Cubic TiRhCoGa from first principles

TiRhCoGa was modelled from TiRhCoSn (F-43m) by replacing Sn by Ga.

PBEsol: plane-wave DFT (VASP), gave the structure
PET-OMat-S: machine-learned potential, relaxed for itself
r2SCAN: meta-GGA DFT (VASP), at the PBEsol geometry

Computing times, on virtual CPUs of a shared Intel Xeon server
Method | k-points | One run
PBEsol (VASP) | 10×10×10 | not given
r2SCAN (VASP) | 10×10×10 | not given
PET-OMat-S | n/a | under 1 s on 1 CPU
PBEsol+DMFT (w2dynamics) | 12×12×12 | 9.4 min on 8 CPUs
One run is the wall time to compute the 8-atom cell from scratch, at fixed geometry with those k-points, plus any analysis of its bands, orbitals and charges, which differs between methods. DMFT's k-points and times are for primitive cells, which can have fewer atoms, and one run covers its bands and all the iterations of its loop.

The density of states is a broadened average over interpolated bands, and can be 20% or more from the value at the Fermi level itself. The spins were started parallel, and another order may lie lower.

The crystal is cubic (F-43m). Its 8-atom cell in extended XYZ format, in Å:
8
Lattice="0 2.9617 2.9617 2.9617 -2.9617 0 2.9617 5.9234 -2.9617" pbc="T T T"
Ti 0 2.962 2.962
Ti 2.962 2.962 0
Co 1.481 4.442 1.481
Co 4.442 4.442 -1.481
Rh 1.481 1.481 1.481
Rh 4.443 1.481 -1.481
Ga 2.962 0 0
Ga 2.962 5.923 0

At 0 K, PET-OMat-S finds no imaginary vibration in a supercell of 32 atoms.

Property | PBEsol | PET-OMat-S | r2SCAN
Formation energy (eV/atom) | −0.687 | −0.661 | n/a
Spin moment per atom (μB) | 0.22 | n/a | 0.25
Volume per atom (Å³) | 12.99 | 13.54 | n/a
Bulk modulus (GPa) | n/a | 183 | n/a
Density of states within 0.4 eV of E_F (states/eV per atom) | 0.65 | n/a | 0.34

It has no band gap in PBEsol, and the states at the Fermi level are mainly Co d and Rh d. Dynamical mean-field theory (PBEsol+DMFT in w2dynamics; U = 7.3 eV and J = 0.88 eV on Co d; U = 4.5 eV and J = 0.67 eV on Rh d; U = 3.7 eV and J = 0.57 eV on Ti d) describes the paramagnet at 600 K. Such results depend on U and J. The paramagnet is a metal whose quasiparticles are damped, so its mass enhancement is rough. It has a mass enhancement of 1.7 and no large unscreened d moment.